Relaxed structures: Ba3ZrRu2O9

Biaxial strain was applied to Ba3ZrRu2O9 in the (0001) plane. Positive strain is tensile. The atoms and the rest of the lattice relaxed, so that the only stress is the imposed one.

Ba3ZrRu2O9 (P63/mmc), relaxed in PBEsol (Quantum ESPRESSO):
{"group": "P6_3/mmc", "cell": {"a": 5.759, "c": 14.244}, "sites": [["Ba", "2b", 0, 0, 0.25], ["Ba", "4f", "1/3", "2/3", 0.5927], ["O", "6h", 0.02, 0.51, 0.25], ["O", "12k", 0.1707, 0.3414, 0.0833], ["Ru", "4f", "1/3", "2/3", 0.1631], ["Zr", "2a", 0, 0, 0]]}

Ba3ZrRu2O9 (P63/mmc), -1.2% biaxial strain in the (0001) plane, relaxed in PBEsol (Quantum ESPRESSO):
{"group": "P6_3/mmc", "cell": {"a": 5.69, "c": 14.366}, "sites": [["Ba", "2b", 0, 0, 0.25], ["Ba", "4f", "1/3", "2/3", 0.5928], ["O", "6h", 0.0171, 0.5085, 0.25], ["O", "12k", 0.1708, 0.3417, 0.0835], ["Ru", "4f", "1/3", "2/3", 0.1637], ["Zr", "2a", 0, 0, 0]]}

Ba3ZrRu2O9 (P63/mmc), -2.4% biaxial strain in the (0001) plane, relaxed in PBEsol (Quantum ESPRESSO):
{"group": "P6_3/mmc", "cell": {"a": 5.621, "c": 14.495}, "sites": [["Ba", "2b", 0, 0, 0.25], ["Ba", "4f", "1/3", "2/3", 0.5929], ["O", "6h", 0.0142, 0.5071, 0.25], ["O", "12k", 0.171, 0.3419, 0.0837], ["Ru", "4f", "1/3", "2/3", 0.1643], ["Zr", "2a", 0, 0, 0]]}

Ba3ZrRu2O9 (P63/mmc), -3.6% biaxial strain in the (0001) plane, relaxed in PBEsol (Quantum ESPRESSO):
{"group": "P6_3/mmc", "cell": {"a": 5.552, "c": 14.626}, "sites": [["Ba", "2b", 0, 0, 0.25], ["Ba", "4f", "1/3", "2/3", 0.593], ["O", "6h", 0.0113, 0.5056, 0.25], ["O", "12k", 0.171, 0.3421, 0.084], ["Ru", "4f", "1/3", "2/3", 0.1649], ["Zr", "2a", 0, 0, 0]]}

Ba3ZrRu2O9 (P63/mmc), -3.6% biaxial strain in the (0001) plane, other dimensions held, relaxed in PBEsol (Quantum ESPRESSO):
{"group": "P6_3/mmc", "cell": {"a": 5.552, "c": 14.244}, "sites": [["Ba", "2b", 0, 0, 0.25], ["Ba", "4f", "1/3", "2/3", 0.593], ["O", "6h", 0.0087, 0.5043, 0.25], ["O", "12k", 0.1712, 0.3424, 0.0836], ["Ru", "4f", "1/3", "2/3", 0.1643], ["Zr", "2a", 0, 0, 0]]}
